Relaxed structures: MgCd2SSe2

In MgCd2SSe2, a fraction x of the Cd atoms was replaced by Zn. Every composition used one cell of 12 atoms with 4 of these sites, and the atoms and the lattice relaxed.

MgCd2SSe2 (Cmc21), relaxed in SOGGA11 (VASP):
{"group": "Cmc2_1", "cell": {"a": 13.184, "b": 7.566, "c": 6.896}, "sites": [["Cd", "8b", 0.1612, 0.3271, 0.5243], ["Mg", "4a", 0, 0.1536, 0.0016], ["S", "4a", 0, 0.1529, 0.6393], ["Se", "8b", 0.1602, 0.3259, 0.1275]]}

MgCd2SSe2 (Cmc21), relaxed in vdW-DF2 (SIESTA):
{"group": "Cmc2_1", "cell": {"a": 13.117, "b": 7.545, "c": 7.125}, "sites": [["Cd", "8b", 0.16, 0.3253, 0.5178], ["Mg", "4a", 0, 0.1515, 0], ["S", "4a", 0, 0.149, 0.648], ["Se", "8b", 0.1589, 0.3255, 0.1305]]}

Mg2ZnCd3S2Se4 (P1), relaxed in PBEsol (our DFT code):
12
Lattice="6.2159 -3.5774 0.0088 6.2292 3.6005 0.0024 0.0061 -0.006 6.7701" pbc="T T T"
Cd 4.177 -1.261 0.117
Cd 8.221 -1.184 0.121
S 6.222 -2.466 0.949
Se 4.222 1.24 0.882
Se 8.231 1.25 1.075
Mg 6.227 -2.482 3.395
Cd 4.227 1.245 3.519
Zn 8.226 1.261 3.524
Se 4.092 -1.293 4.254
Se 8.228 -1.082 4.259
S 6.35 2.411 4.309
Mg 6.277 2.47 6.761

Mg2ZnCd3S2Se4 (P1), relaxed in r2SCAN (our DFT code):
12
Lattice="6.2599 -3.5974 0.0105 6.2754 3.6243 0.0038 0.0077 -0.0063 6.8018" pbc="T T T"
Cd 4.209 -1.268 0.12
Cd 8.278 -1.187 0.124
Se 4.263 1.257 0.877
S 6.268 -2.491 0.967
Se 8.283 1.269 1.076
Mg 6.272 -2.498 3.416
Cd 4.261 1.253 3.538
Zn 8.283 1.271 3.539
Se 4.128 -1.312 4.266
Se 8.276 -1.091 4.271
S 6.403 2.439 4.343
Mg 6.325 2.489 6.801

MgZnCdSSe2 (Cc), relaxed in HSE06 (our DFT code):
{"group": "Cc", "cell": {"a": 12.39, "b": 7.152, "c": 6.728, "beta": 90.2}, "sites": [["Cd", "4a", 0.3364, 0.1759, 0.4817], ["Mg", "4a", 0.0036, 0.1557, 0.5002], ["S", "4a", 0.0094, 0.1629, 0.8652], ["Se", "4a", 0.1599, 0.3458, 0.35], ["Se", "4a", 0.3304, 0.1817, 0.8768], ["Zn", "4a", 0.1602, 0.3317, 0.9816]]}

MgZnCdSSe2 (Cc), relaxed in PBEsol (our DFT code):
{"group": "Cc", "cell": {"a": 12.273, "b": 7.093, "c": 6.682, "beta": 90.18}, "sites": [["Cd", "4a", 0.1639, 0.3239, 0.0182], ["Mg", "4a", 0.4962, 0.3436, 0.9991], ["S", "4a", 0.4903, 0.3352, 0.6326], ["Se", "4a", 0.1707, 0.3191, 0.6239], ["Se", "4a", 0.3393, 0.1522, 0.1521], ["Zn", "4a", 0.3397, 0.1681, 0.5185]]}

MgZnCdSSe2 (Cc), relaxed in r2SCAN (our DFT code):
{"group": "Cc", "cell": {"a": 12.354, "b": 7.131, "c": 6.712, "beta": 90.22}, "sites": [["Cd", "4a", 0.3362, 0.1762, 0.4815], ["Mg", "4a", 0.0039, 0.1561, 0.5003], ["S", "4a", 0.0102, 0.1633, 0.8657], ["Se", "4a", 0.1597, 0.3472, 0.3488], ["Se", "4a", 0.3298, 0.1825, 0.8775], ["Zn", "4a", 0.1602, 0.332, 0.9817]]}

MgZnCdSSe2 (Cc), relaxed in SOGGA11 (VASP):
{"group": "Cc", "cell": {"a": 12.767, "b": 7.372, "c": 6.659, "beta": 90.3}, "sites": [["Cd", "4a", 0.1636, 0.324, 0.0251], ["Mg", "4a", 0.4963, 0.3427, 0.0039], ["S", "4a", 0.4899, 0.3384, 0.6304], ["Se", "4a", 0.17, 0.3175, 0.6163], ["Se", "4a", 0.3406, 0.1526, 0.1457], ["Zn", "4a", 0.3396, 0.1687, 0.5231]]}

MgZnCdSSe2 (Cc), relaxed in vdW-DF2 (SIESTA):
{"group": "Cc", "cell": {"a": 12.759, "b": 7.368, "c": 6.963, "beta": 90.19}, "sites": [["Cd", "4a", 0.1629, 0.3226, 0.017], ["Mg", "4a", 0.4961, 0.3452, 0.9992], ["S", "4a", 0.4906, 0.3424, 0.6394], ["Se", "4a", 0.1675, 0.3169, 0.6217], ["Se", "4a", 0.3422, 0.1559, 0.1487], ["Zn", "4a", 0.3407, 0.1702, 0.5184]]}

Mg2Zn3CdS2Se4 (P1), relaxed in PBEsol (our DFT code):
12
Lattice="6.0518 -3.5117 -0.007 6.0394 3.4902 -0.0021 -0.005 0.0045 6.6164" pbc="T T T"
Mg 6.002 2.398 -0.002
Zn 4.113 -1.181 0.117
Zn 8.022 -1.249 0.114
S 6.049 -2.282 0.835
Se 8.112 1.113 0.782
Se 3.971 1.118 0.971
Mg 6.041 -2.391 3.284
Zn 4.066 1.192 3.42
Cd 8.019 1.178 3.411
S 5.923 2.347 4.167
Se 8.106 -1.282 4.286
Se 4.105 -1.072 4.29

Mg2Zn3CdS2Se4 (P1), relaxed in r2SCAN (our DFT code):
12
Lattice="6.0874 -3.5301 -0.008 6.0736 3.5062 -0.0027 -0.0058 0.005 6.6467" pbc="T T T"
Mg 6.036 2.411 0
Zn 8.066 -1.257 0.111
Zn 4.138 -1.187 0.115
S 6.083 -2.303 0.849
Se 8.149 1.124 0.776
Se 4.001 1.13 0.971
Mg 6.076 -2.406 3.303
Zn 4.091 1.197 3.435
Cd 8.063 1.181 3.427
S 5.951 2.368 4.196
Se 8.147 -1.301 4.299
Se 4.14 -1.082 4.303

MgZn2SSe2 (Cmc21), relaxed in HSE06 (our DFT code):
{"group": "Cmc2_1", "cell": {"a": 12.04, "b": 6.978, "c": 6.588}, "sites": [["Mg", "4a", 0, 0.1583, 0.0006], ["S", "4a", 0, 0.1722, 0.3732], ["Se", "8b", 0.1697, 0.3374, 0.8581], ["Zn", "8b", 0.1628, 0.3293, 0.4827]]}

MgZn2SSe2 (Cmc21), relaxed in vdW-DF2 (SIESTA):
{"group": "Cmc2_1", "cell": {"a": 12.402, "b": 7.199, "c": 6.817}, "sites": [["Mg", "4a", 0, 0.1572, 0.0013], ["S", "4a", 0, 0.1668, 0.3687], ["Se", "8b", 0.1675, 0.3353, 0.8598], ["Zn", "8b", 0.1617, 0.3283, 0.4829]]}
